Orthorhombic Sn2Si4C3Ge3 from first principles

The starting structure is that of SiGe (F-43m), with 1/3 of the Si replaced by Sn and 1/2 of the Ge replaced by C in one ordered arrangement.

VASP relaxed the cell in r2SCAN, with PBE PAW potentials (C, Si, Ge_d, Sn_d), a 520 eV cutoff, Gaussian smearing of 0.1 eV. A copy was also relaxed with the machine-learned potential MACE-MPA-0.

Computing times, on virtual CPUs of a shared Intel Xeon server
Method | k-points | One run
r2SCAN (VASP) | 9×3×7 | not given
r2SCAN (GPAW) | 9×3×7 | 2.5 min on 6 CPUs
TPSS (VASP) | 9×3×7 | not given
MACE-MPA-0 | n/a | under 1 s on 1 CPU
One run is the wall time to compute the 12-atom cell from scratch, at fixed geometry with those k-points, plus any analysis of its bands, orbitals and charges, which differs between methods.

The formation energy's elemental references include diamond-cubic C. The density of states is a broadened average over interpolated bands, and can be 20% or more from the value at the Fermi level itself.

{"space_group": "Pmm2 (No. 25)", "abc_angstrom": [3.651, 11.069, 5.117], "angles": [90, 90, 90], "sites": [["C", "2h", 0.5, 0.1397, 0.7021], ["C", "1a", 0, 0, 0.27], ["Si", "1c", 0.5, 0, 0.4742], ["Si", "2h", 0.5, 0.2967, 0.5421], ["Si", "1b", 0, 0.5, 0.0407], ["Ge", "2g", 0, 0.3224, 0.2717], ["Ge", "1d", 0.5, 0.5, 0.7617], ["Sn", "2g", 0, 0.1431, 0.9608]]}

Formation energy (eV/atom): r2SCAN gives 0.341, MACE-MPA-0 gives 0.322
Volume per atom (Å³): r2SCAN gives 17.23, MACE-MPA-0 gives 17.64
Bulk modulus (GPa): MACE-MPA-0 gives 98
Density of states within 0.4 eV of E_F (states/eV per atom): r2SCAN gives 0.04

It has no band gap in r2SCAN.

At 0 K, MACE-MPA-0 finds no imaginary vibration in a supercell of 48 atoms. In r2SCAN it is unstable against its elements.